Relaxed structures: Si6C5Ge

One point defect at a time was put into Si6C5Ge: Si-on-C antisite (site 5 of 5); Cu interstitial. The perfect cell has 24 atoms. Its lattice was held, and the atoms relaxed.

Si6C5Ge (Cm), relaxed in PBE (GPAW):
{"group": "Cm", "cell": {"a": 17.004, "b": 3.168, "c": 5.668, "beta": 109.17}, "sites": [["C", "2a", 0.166, 0.5, 0.3317], ["C", "2a", 0.338, 0, 0.6649], ["C", "2a", 0.3389, 0.5, 0.1787], ["C", "2a", 0.4936, 0, 0.4891], ["C", "2a", 0.4961, 0.5, 0.0039], ["Ge", "2a", 0.1708, 0, 0.8467], ["Si", "2a", 0.1094, 0.5, 0.5627], ["Si", "2a", 0.117, 0, 0.1559], ["Si", "2a", 0.2927, 0.5, 0.4595], ["Si", "2a", 0.3113, 0, 0.9747], ["Si", "2a", 0.4558, 0.5, 0.2926], ["Si", "2a", 0.4593, 0, 0.7897]]}

A neutral Si-on-C antisite (site 5 of 5) in Si6C5Ge (Cm), 24-atom cell, relaxed in PBE (GPAW):
24
Lattice="0 6.3351 0 1.8751 3.1675 -5.349 -8.502 1.5838 -0.0227" pbc="T T T"
C -6.61 7.917 -5.37
Si -3.508 6.141 -5.063
Si -3.476 9.686 -5.057
Ge -1.344 6.332 -4.606
Ge -1.294 9.519 -4.543
Si -6.33 6.335 -4.231
Si -6.351 9.503 -4.233
C -4.533 3.176 -3.513
C -4.528 6.325 -3.508
Si -0.724 4.8 -3.085
Si -0.858 7.88 -3.058
C -7.464 6.368 -2.659
C -7.546 9.468 -2.678
Si -3.897 4.751 -2.592
Si -4.13 7.917 -2.44
C -2.082 4.76 -1.85
C -2.215 7.912 -1.794
Si -7.388 4.743 -1.65
Si -7.212 7.922 -1.592
C -5.456 7.915 -0.967
Si -1.704 3.174 -0.878
Si -5.326 4.747 -0.936
Si -1.686 6.33 -0.86
C -8.43 1.587 -0.037

A neutral Cu interstitial in Si6C5Ge (Cm), 24-atom cell, relaxed in PBE (GPAW):
25
Lattice="0 6.3351 0 1.8751 3.1675 -5.349 -8.502 1.5838 -0.0227" pbc="T T T"
C -6.544 4.847 -5.309
C -6.618 7.936 -5.34
Si -3.56 6.367 -5.16
Si -3.567 9.582 -5.162
Ge -1.397 6.375 -4.47
Ge -1.39 3.29 -4.449
Si -6.372 6.42 -4.204
Si -6.446 9.531 -4.231
C -4.583 6.462 -3.569
C -4.633 9.468 -3.589
Si -0.764 4.847 -2.968
Si -0.893 7.987 -2.972
Si -4.824 4.795 -2.756
C -7.56 3.213 -2.609
C -7.476 6.411 -2.614
Si -4.158 7.967 -2.411
C -2.252 1.645 -1.703
Si -7.324 4.802 -1.575
C -1.843 4.831 -1.575
Si -7.266 7.987 -1.549
Cu -3.635 4.857 -0.971
C -5.493 1.643 -0.931
C -5.62 4.803 -0.851
Si -1.689 3.196 -0.746
Si -1.65 6.446 -0.716
